Relaxed structures: Co4Pt2TiNiAl8

Biaxial strain was applied to Co4Pt2TiNiAl8 in the (001) plane. Positive strain is tensile. Indices refer to the conventional cell of the ordered crystal (Imm2). The atoms and the rest of the lattice relaxed, so that the only stress is the imposed one.

Co4Pt2TiNiAl8 (Imm2), relaxed in r2SCAN (GPAW):
{"group": "Imm2", "cell": {"a": 6.541, "b": 7.91, "c": 7.958}, "sites": [["Al", "4c", 0.2167, 0, 0.004], ["Al", "4c", 0.2433, 0, 0.4923], ["Al", "8e", 0.226, 0.2547, 0.7515], ["Co", "2a", 0, 0, 0.7513], ["Co", "2b", 0, 0.5, 0.7524], ["Co", "4d", 0, 0.2638, 0.0127], ["Ni", "2a", 0, 0, 0.2492], ["Pt", "4d", 0, 0.2584, 0.4901], ["Ti", "2b", 0, 0.5, 0.2429]]}

Co4Pt2TiNiAl8 (Imm2), +1% biaxial strain in the (001) plane, relaxed in PBE (VASP):
{"group": "Imm2", "cell": {"a": 6.626, "b": 8.055, "c": 7.958}, "sites": [["Al", "4c", 0.2179, 0, 0.0038], ["Al", "4c", 0.2423, 0, 0.492], ["Al", "8e", 0.2251, 0.254, 0.7517], ["Co", "2a", 0, 0, 0.7506], ["Co", "2b", 0, 0.5, 0.752], ["Co", "4d", 0, 0.2646, 0.0151], ["Ni", "2a", 0, 0, 0.2492], ["Pt", "4d", 0, 0.2581, 0.4887], ["Ti", "2b", 0, 0.5, 0.2424]]}

Co4Pt2TiNiAl8 (Imm2), +2% biaxial strain in the (001) plane, relaxed in PBE (VASP):
{"group": "Imm2", "cell": {"a": 6.692, "b": 8.134, "c": 7.882}, "sites": [["Al", "4c", 0.2182, 0, 0.0044], ["Al", "4c", 0.2418, 0, 0.4916], ["Al", "8e", 0.2237, 0.2533, 0.7517], ["Co", "2a", 0, 0, 0.7503], ["Co", "2b", 0, 0.5, 0.7517], ["Co", "4d", 0, 0.2645, 0.0165], ["Ni", "2a", 0, 0, 0.2495], ["Pt", "4d", 0, 0.2573, 0.4871], ["Ti", "2b", 0, 0.5, 0.2423]]}

Co4Pt2TiNiAl8 (Imm2), +3% biaxial strain in the (001) plane, relaxed in PBE (VASP):
{"group": "Imm2", "cell": {"a": 6.758, "b": 8.214, "c": 7.805}, "sites": [["Al", "4c", 0.2185, 0.5, 0.9949], ["Al", "4c", 0.2413, 0.5, 0.5089], ["Al", "8e", 0.222, 0.2476, 0.2482], ["Co", "2a", 0, 0, 0.2487], ["Co", "2b", 0, 0.5, 0.2499], ["Co", "4d", 0, 0.2356, 0.9818], ["Ni", "2b", 0, 0.5, 0.7502], ["Pt", "4d", 0, 0.2436, 0.5147], ["Ti", "2a", 0, 0, 0.7577]]}

Co4Pt2TiNiAl8 (Imm2), +3% biaxial strain in the (001) plane, relaxed in r2SCAN (GPAW):
{"group": "Imm2", "cell": {"a": 6.738, "b": 8.147, "c": 7.739}, "sites": [["Al", "4c", 0.2172, 0, 0.0057], ["Al", "4c", 0.2412, 0, 0.491], ["Al", "8e", 0.2221, 0.2526, 0.7517], ["Co", "2a", 0, 0, 0.7504], ["Co", "2b", 0, 0.5, 0.7517], ["Co", "4d", 0, 0.2634, 0.0169], ["Ni", "2a", 0, 0, 0.2501], ["Pt", "4d", 0, 0.2563, 0.4857], ["Ti", "2b", 0, 0.5, 0.2424]]}

Co4Pt2TiNiAl8 (Imm2), +3% biaxial strain in the (001) plane, other dimensions held, relaxed in PBE (VASP):
{"group": "Imm2", "cell": {"a": 6.758, "b": 8.214, "c": 8.031}, "sites": [["Al", "4c", 0.2176, 0.5, 0.9958], ["Al", "4c", 0.2401, 0.5, 0.5085], ["Al", "8e", 0.2232, 0.2462, 0.2484], ["Co", "2a", 0, 0, 0.2472], ["Co", "2b", 0, 0.5, 0.249], ["Co", "4d", 0, 0.2335, 0.983], ["Ni", "2b", 0, 0.5, 0.7512], ["Pt", "4d", 0, 0.2415, 0.5129], ["Ti", "2a", 0, 0, 0.7586]]}
